Relaxed structures: FeS2

Films of FeS2 with (001) faces were cut to different thicknesses. Each has the bulk's composition, and bare surfaces. The in-plane lattice was held at the bulk's, and all atoms relaxed.

The (001) surface of FeS2 (Pnnm), 5.1 Å film, relaxed in PBE (VASP) (doubtful):
9
Lattice="4.4367 0 0 0 5.4107 0 0 0 16.3883" pbc="T T F"
S 3.034 0.732 6.52
S 1.403 4.679 6.52
Fe 2.218 2.705 6.919
Fe 0 0 8.194
S 0.784 1.959 8.194
S 3.652 3.451 8.194
Fe 2.218 2.705 9.47
S 3.034 0.732 9.869
S 1.403 4.679 9.869

The (001) surface of FeS2 (Pnnm), 6.8 Å film, relaxed in PBE (VASP) (doubtful):
12
Lattice="4.4367 0 0 0 5.4107 0 0 0 18.0825" pbc="T T F"
S 3.053 0.712 6.456
S 1.383 4.699 6.456
Fe 2.218 2.705 6.771
Fe 0 0 8.15
S 0.91 2.015 8.253
S 3.527 3.395 8.253
S 3.128 0.69 9.83
S 1.308 4.721 9.83
Fe 2.218 2.705 9.933
Fe 0 0 11.311
S 0.835 1.994 11.627
S 3.602 3.417 11.627

The (001) surface of FeS2 (Pnnm), 8.5 Å film, relaxed in PBE (VASP) (doubtful):
15
Lattice="4.4367 0 0 0 5.4107 0 0 0 19.7767" pbc="T T F"
S 3.062 0.701 6.448
S 1.375 4.71 6.448
Fe 2.218 2.705 6.753
Fe 0 0 8.168
S 0.913 2.002 8.229
S 3.523 3.409 8.229
S 3.137 0.663 9.888
Fe 2.218 2.705 9.888
S 1.299 4.747 9.888
S 0.913 2.002 11.548
S 3.523 3.409 11.548
Fe 0 0 11.608
Fe 2.218 2.705 13.023
S 3.062 0.701 13.328
S 1.375 4.71 13.328
